Relaxed structures: TiTa2SiC4

In TiTa2SiC4, every Si atom was replaced by V, Ge or Sn. Each began in the structure of TiTa2SiC4, and the atoms and the lattice relaxed within its symmetry.

TiTa2VC4 (R3m), relaxed in PBEsol (VASP):
{"group": "R3m", "cell": {"a": 3.073, "c": 29.884}, "sites": [["C", "3a", 0, 0, 0.1258], ["C", "3a", 0, 0, 0.3723], ["C", "3a", 0, 0, 0.6229], ["C", "3a", 0, 0, 0.8793], ["Ta", "3a", 0, 0, 0.5032], ["Ta", "3a", 0, 0, 0.7485], ["Ti", "3a", 0, 0, 0.9969], ["V", "3a", 0, 0, 0.2511]]}

TiTa2GeC4 (R3m), unstable to distortion according to a learned potential, relaxed in PBEsol (VASP):
{"group": "R3m", "cell": {"a": 3.101, "c": 30.697}, "sites": [["C", "3a", 0, 0, 0.1243], ["C", "3a", 0, 0, 0.373], ["C", "3a", 0, 0, 0.6248], ["C", "3a", 0, 0, 0.8747], ["Ge", "3a", 0, 0, 0.2542], ["Ta", "3a", 0, 0, 0.4983], ["Ta", "3a", 0, 0, 0.749], ["Ti", "3a", 0, 0, 0.0015]]}

TiTa2SnC4 (R3m), relaxed in PBEsol (VASP):
{"group": "R3m", "cell": {"a": 3.163, "c": 31.32}, "sites": [["C", "3a", 0, 0, 0.1231], ["C", "3a", 0, 0, 0.3746], ["C", "3a", 0, 0, 0.6299], ["C", "3a", 0, 0, 0.8706], ["Sn", "3a", 0, 0, 0.2531], ["Ta", "3a", 0, 0, 0.4951], ["Ta", "3a", 0, 0, 0.7493], ["Ti", "3a", 0, 0, 0.0042]]}
